Relaxed structures: Ba2LaTaO6

Biaxial strain was applied to Ba2LaTaO6 in the (11-20) plane. Positive strain is tensile. The atoms and the rest of the lattice relaxed, so that the only stress is the imposed one.

Ba2LaTaO6 (R-3), -0.5% biaxial strain in the (11-20) plane, relaxed in HSE06 (VASP) (doubtful: the cells may differ in a second way, such as a distortion that only some of them made, so their differences needn't come from the stated change):
{"group": "P-1", "cell": {"a": 6.029, "b": 6.041, "c": 6.084, "alpha": 60.91, "beta": 61.23, "gamma": 60.71}, "sites": [["Ba", "2i", 0.2474, 0.2504, 0.2591], ["La", "1a", 0, 0, 0], ["O", "2i", 0.2229, 0.3204, 0.6951], ["O", "2i", 0.2508, 0.7805, 0.6756], ["O", "2i", 0.3447, 0.7229, 0.2023], ["Ta", "1h", 0.5, 0.5, 0.5]]}

Ba2LaTaO6 (R-3), -0.5% biaxial strain in the (11-20) plane, relaxed in PBEsol (VASP) (doubtful: the cells may differ in a second way, such as a distortion that only some of them made, so their differences needn't come from the stated change):
{"group": "P-1", "cell": {"a": 5.983, "b": 6.0, "c": 6.049, "alpha": 61.23, "beta": 61.52, "gamma": 60.97}, "sites": [["Ba", "2i", 0.2466, 0.2511, 0.2599], ["La", "1a", 0, 0, 0], ["O", "2i", 0.2186, 0.3226, 0.6934], ["O", "2i", 0.2481, 0.7863, 0.6713], ["O", "2i", 0.3491, 0.7204, 0.1968], ["Ta", "1h", 0.5, 0.5, 0.5]]}

Ba2LaTaO6 (R-3), -0.5% biaxial strain in the (11-20) plane, relaxed in r2SCAN (VASP) (doubtful: the cells may differ in a second way, such as a distortion that only some of them made, so their differences needn't come from the stated change):
{"group": "P-1", "cell": {"a": 6.044, "b": 6.051, "c": 6.091, "alpha": 60.97, "beta": 61.32, "gamma": 60.8}, "sites": [["Ba", "2i", 0.2482, 0.2505, 0.2577], ["La", "1a", 0, 0, 0], ["O", "2i", 0.2216, 0.3215, 0.6983], ["O", "2i", 0.2542, 0.7816, 0.6747], ["O", "2i", 0.3429, 0.7228, 0.2033], ["Ta", "1h", 0.5, 0.5, 0.5]]}

Ba2LaTaO6 (R-3), -1% biaxial strain in the (11-20) plane, relaxed in HSE06 (VASP) (doubtful: the cells may differ in a second way, such as a distortion that only some of them made, so their differences needn't come from the stated change):
{"group": "P-1", "cell": {"a": 6.011, "b": 6.013, "c": 6.068, "alpha": 61.69, "beta": 60.98, "gamma": 60.79}, "sites": [["Ba", "2i", 0.2495, 0.2484, 0.259], ["La", "1a", 0, 0, 0], ["O", "2i", 0.2194, 0.75, 0.3243], ["O", "2i", 0.2759, 0.654, 0.7996], ["O", "2i", 0.3195, 0.2239, 0.6922], ["Ta", "1h", 0.5, 0.5, 0.5]]}

Ba2LaTaO6 (R-3), -1% biaxial strain in the (11-20) plane, relaxed in PBEsol (VASP) (doubtful: the cells may differ in a second way, such as a distortion that only some of them made, so their differences needn't come from the stated change):
{"group": "P-1", "cell": {"a": 5.966, "b": 5.97, "c": 6.034, "alpha": 61.29, "beta": 61.99, "gamma": 61.07}, "sites": [["Ba", "2i", 0.2477, 0.2502, 0.2595], ["La", "1a", 0, 0, 0], ["O", "2i", 0.2186, 0.3228, 0.6908], ["O", "2i", 0.2488, 0.7864, 0.6714], ["O", "2i", 0.3502, 0.7227, 0.195], ["Ta", "1h", 0.5, 0.5, 0.5]]}

Ba2LaTaO6 (R-3), -1% biaxial strain in the (11-20) plane, relaxed in r2SCAN (VASP) (doubtful: the cells may differ in a second way, such as a distortion that only some of them made, so their differences needn't come from the stated change):
{"group": "P-1", "cell": {"a": 6.021, "b": 6.025, "c": 6.078, "alpha": 61.78, "beta": 61.04, "gamma": 60.89}, "sites": [["Ba", "2i", 0.2495, 0.2488, 0.2578], ["La", "1a", 0, 0, 0], ["O", "2i", 0.2197, 0.7486, 0.3238], ["O", "2i", 0.275, 0.655, 0.7992], ["O", "2i", 0.3197, 0.2235, 0.6929], ["Ta", "1h", 0.5, 0.5, 0.5]]}

Ba2LaTaO6 (R-3), -1.5% biaxial strain in the (11-20) plane, relaxed in HSE06 (VASP) (doubtful: the cells may differ in a second way, such as a distortion that only some of them made, so their differences needn't come from the stated change):
{"group": "P-1", "cell": {"a": 5.98, "b": 5.997, "c": 6.052, "alpha": 62.15, "beta": 61.04, "gamma": 60.88}, "sites": [["Ba", "2i", 0.2489, 0.2494, 0.2586], ["La", "1a", 0, 0, 0], ["O", "2i", 0.2189, 0.75, 0.3247], ["O", "2i", 0.2746, 0.6528, 0.8014], ["O", "2i", 0.3193, 0.2243, 0.6899], ["Ta", "1h", 0.5, 0.5, 0.5]]}

Ba2LaTaO6 (R-3), -1.5% biaxial strain in the (11-20) plane, relaxed in PBEsol (VASP) (doubtful: the cells may differ in a second way, such as a distortion that only some of them made, so their differences needn't come from the stated change):
{"group": "P-1", "cell": {"a": 5.94, "b": 5.951, "c": 6.018, "alpha": 62.46, "beta": 61.35, "gamma": 61.16}, "sites": [["Ba", "2i", 0.2496, 0.2486, 0.259], ["La", "1a", 0, 0, 0], ["O", "2i", 0.2132, 0.7512, 0.3288], ["O", "2i", 0.2759, 0.6485, 0.8068], ["O", "2i", 0.3227, 0.2189, 0.6885], ["Ta", "1h", 0.5, 0.5, 0.5]]}

Ba2LaTaO6 (R-3), -1.5% biaxial strain in the (11-20) plane, relaxed in r2SCAN (VASP) (doubtful: the cells may differ in a second way, such as a distortion that only some of them made, so their differences needn't come from the stated change):
{"group": "P-1", "cell": {"a": 5.991, "b": 6.01, "c": 6.062, "alpha": 62.25, "beta": 61.11, "gamma": 60.98}, "sites": [["Ba", "2i", 0.249, 0.2497, 0.2574], ["La", "1a", 0, 0, 0], ["O", "2i", 0.2192, 0.7489, 0.3242], ["O", "2i", 0.274, 0.6536, 0.8012], ["O", "2i", 0.3193, 0.224, 0.6906], ["Ta", "1h", 0.5, 0.5, 0.5]]}

Ba2LaTaO6 (R-3), -1.5% biaxial strain in the (11-20) plane, other dimensions held, relaxed in HSE06 (VASP) (doubtful: the cells may differ in a second way, such as a distortion that only some of them made, so their differences needn't come from the stated change):
{"group": "P-1", "cell": {"a": 5.98, "b": 6.004, "c": 6.004, "alpha": 61.49, "beta": 60.85, "gamma": 60.85}, "sites": [["Ba", "2i", 0.251, 0.2563, 0.2483], ["La", "1a", 0, 0, 0], ["O", "2i", 0.2157, 0.3275, 0.7462], ["O", "2i", 0.2765, 0.8018, 0.6533], ["O", "2i", 0.3233, 0.6976, 0.2199], ["Ta", "1h", 0.5, 0.5, 0.5]]}

Ba2LaTaO6 (R-3), -1.5% biaxial strain in the (11-20) plane, other dimensions held, relaxed in PBEsol (VASP) (doubtful: the cells may differ in a second way, such as a distortion that only some of them made, so their differences needn't come from the stated change):
{"group": "P-1", "cell": {"a": 5.94, "b": 5.963, "c": 5.963, "alpha": 61.78, "beta": 61.14, "gamma": 61.14}, "sites": [["Ba", "2i", 0.2516, 0.2561, 0.2491], ["La", "1a", 0, 0, 0], ["O", "2i", 0.2088, 0.3327, 0.7414], ["O", "2i", 0.2764, 0.8063, 0.6504], ["O", "2i", 0.3301, 0.6989, 0.2118], ["Ta", "1h", 0.5, 0.5, 0.5]]}

Ba2LaTaO6 (R-3), -1.5% biaxial strain in the (11-20) plane, other dimensions held, relaxed in r2SCAN (VASP) (doubtful: the cells may differ in a second way, such as a distortion that only some of them made, so their differences needn't come from the stated change):
{"group": "P-1", "cell": {"a": 5.991, "b": 6.014, "c": 6.014, "alpha": 61.56, "beta": 60.93, "gamma": 60.93}, "sites": [["Ba", "2i", 0.2512, 0.2553, 0.2484], ["La", "1a", 0, 0, 0], ["O", "2i", 0.2151, 0.3278, 0.7457], ["O", "2i", 0.2775, 0.8014, 0.6543], ["O", "2i", 0.323, 0.6991, 0.2198], ["Ta", "1h", 0.5, 0.5, 0.5]]}
